Relaxed structures: Co3Ni2GeSi4

In Co3Ni2GeSi4, every Co atom was replaced by Ru or Ir. Each began in the structure of Co3Ni2GeSi4, and the atoms and the lattice relaxed within its symmetry.

Co3Ni2GeSi4 (Amm2), unstable to distortion according to a learned potential, relaxed in PBEsol (VASP):
{"group": "Amm2", "cell": {"a": 2.793, "b": 3.93, "c": 19.946}, "sites": [["Co", "2a", 0, 0, 0.2029], ["Co", "2a", 0, 0, 0.5925], ["Co", "2a", 0, 0, 0.9984], ["Ge", "2b", 0.5, 0, 0.6968], ["Ni", "2a", 0, 0, 0.4008], ["Ni", "2a", 0, 0, 0.8075], ["Si", "2b", 0.5, 0, 0.0976], ["Si", "2b", 0.5, 0, 0.3005], ["Si", "2b", 0.5, 0, 0.4999], ["Si", "2b", 0.5, 0, 0.9031]]}

Co3Ni2GeSi4 (Amm2), unstable to distortion according to a learned potential, relaxed in GAM (VASP):
{"group": "Amm2", "cell": {"a": 2.782, "b": 3.907, "c": 19.586}, "sites": [["Co", "2a", 0, 0, 0.2007], ["Co", "2a", 0, 0, 0.5954], ["Co", "2a", 0, 0, 0.9991], ["Ge", "2b", 0.5, 0, 0.6984], ["Ni", "2a", 0, 0, 0.4001], ["Ni", "2a", 0, 0, 0.805], ["Si", "2b", 0.5, 0, 0.0982], ["Si", "2b", 0.5, 0, 0.3003], ["Si", "2b", 0.5, 0, 0.5001], ["Si", "2b", 0.5, 0, 0.9027]]}

Ru3Ni2GeSi4 (Amm2), unstable to distortion according to a learned potential, relaxed in PBEsol (VASP):
{"group": "Amm2", "cell": {"a": 2.923, "b": 4.111, "c": 20.18}, "sites": [["Ge", "2b", 0.5, 0, 0.7042], ["Ni", "2a", 0, 0, 0.4011], ["Ni", "2a", 0, 0, 0.8043], ["Ru", "2a", 0, 0, 0.2027], ["Ru", "2a", 0, 0, 0.5963], ["Ru", "2a", 0, 0, 0.9948], ["Si", "2b", 0.5, 0, 0.0985], ["Si", "2b", 0.5, 0, 0.3062], ["Si", "2b", 0.5, 0, 0.4961], ["Si", "2b", 0.5, 0, 0.8958]]}

Ru3Ni2GeSi4 (Amm2), unstable to distortion according to a learned potential, relaxed in GAM (VASP):
{"group": "Amm2", "cell": {"a": 2.898, "b": 4.068, "c": 20.103}, "sites": [["Ge", "2b", 0.5, 0, 0.7041], ["Ni", "2a", 0, 0, 0.4006], ["Ni", "2a", 0, 0, 0.8039], ["Ru", "2a", 0, 0, 0.2025], ["Ru", "2a", 0, 0, 0.5968], ["Ru", "2a", 0, 0, 0.9957], ["Si", "2b", 0.5, 0, 0.0985], ["Si", "2b", 0.5, 0, 0.3061], ["Si", "2b", 0.5, 0, 0.4958], ["Si", "2b", 0.5, 0, 0.8961]]}

Ir3Ni2GeSi4 (Amm2), unstable to distortion according to a learned potential, relaxed in PBEsol (VASP):
{"group": "Amm2", "cell": {"a": 2.801, "b": 3.663, "c": 26.846}, "sites": [["Ge", "2b", 0.5, 0, 0.695], ["Ir", "2a", 0, 0, 0.239], ["Ir", "2a", 0, 0, 0.576], ["Ir", "2a", 0, 0, 0.9679], ["Ni", "2a", 0, 0, 0.3848], ["Ni", "2a", 0, 0, 0.8195], ["Si", "2b", 0.5, 0, 0.1122], ["Si", "2b", 0.5, 0, 0.311], ["Si", "2b", 0.5, 0, 0.502], ["Si", "2b", 0.5, 0, 0.8927]]}

Ru3Ni2GeSi4 (Amm2), held on the lattice of Co3Ni2GeSi4, relaxed in r2SCAN (VASP):
{"group": "Amm2", "cell": {"a": 2.791, "b": 3.886, "c": 20.145}, "sites": [["Ge", "2b", 0.5, 0, 0.7055], ["Ni", "2a", 0, 0, 0.4002], ["Ni", "2a", 0, 0, 0.8044], ["Ru", "2a", 0, 0, 0.2023], ["Ru", "2a", 0, 0, 0.5966], ["Ru", "2a", 0, 0, 0.9948], ["Si", "2b", 0.5, 0, 0.0985], ["Si", "2b", 0.5, 0, 0.3068], ["Si", "2b", 0.5, 0, 0.4955], ["Si", "2b", 0.5, 0, 0.8954]]}

Ru3Ni2GeSi4 (Amm2), held on the lattice of Co3Ni2GeSi4, relaxed in PBEsol (VASP):
{"group": "Amm2", "cell": {"a": 2.794, "b": 3.93, "c": 19.937}, "sites": [["Ge", "2b", 0.5, 0, 0.7049], ["Ni", "2a", 0, 0, 0.4006], ["Ni", "2a", 0, 0, 0.8038], ["Ru", "2a", 0, 0, 0.2026], ["Ru", "2a", 0, 0, 0.5969], ["Ru", "2a", 0, 0, 0.9951], ["Si", "2b", 0.5, 0, 0.0987], ["Si", "2b", 0.5, 0, 0.3064], ["Si", "2b", 0.5, 0, 0.4957], ["Si", "2b", 0.5, 0, 0.8954]]}

Ru3Ni2GeSi4 (Amm2), held on the lattice of Co3Ni2GeSi4, relaxed in GAM (VASP):
{"group": "Amm2", "cell": {"a": 2.783, "b": 3.906, "c": 19.584}, "sites": [["Ge", "2b", 0.5, 0, 0.7047], ["Ni", "2a", 0, 0, 0.4003], ["Ni", "2a", 0, 0, 0.8035], ["Ru", "2a", 0, 0, 0.2027], ["Ru", "2a", 0, 0, 0.5972], ["Ru", "2a", 0, 0, 0.9957], ["Si", "2b", 0.5, 0, 0.0987], ["Si", "2b", 0.5, 0, 0.3062], ["Si", "2b", 0.5, 0, 0.4953], ["Si", "2b", 0.5, 0, 0.8956]]}
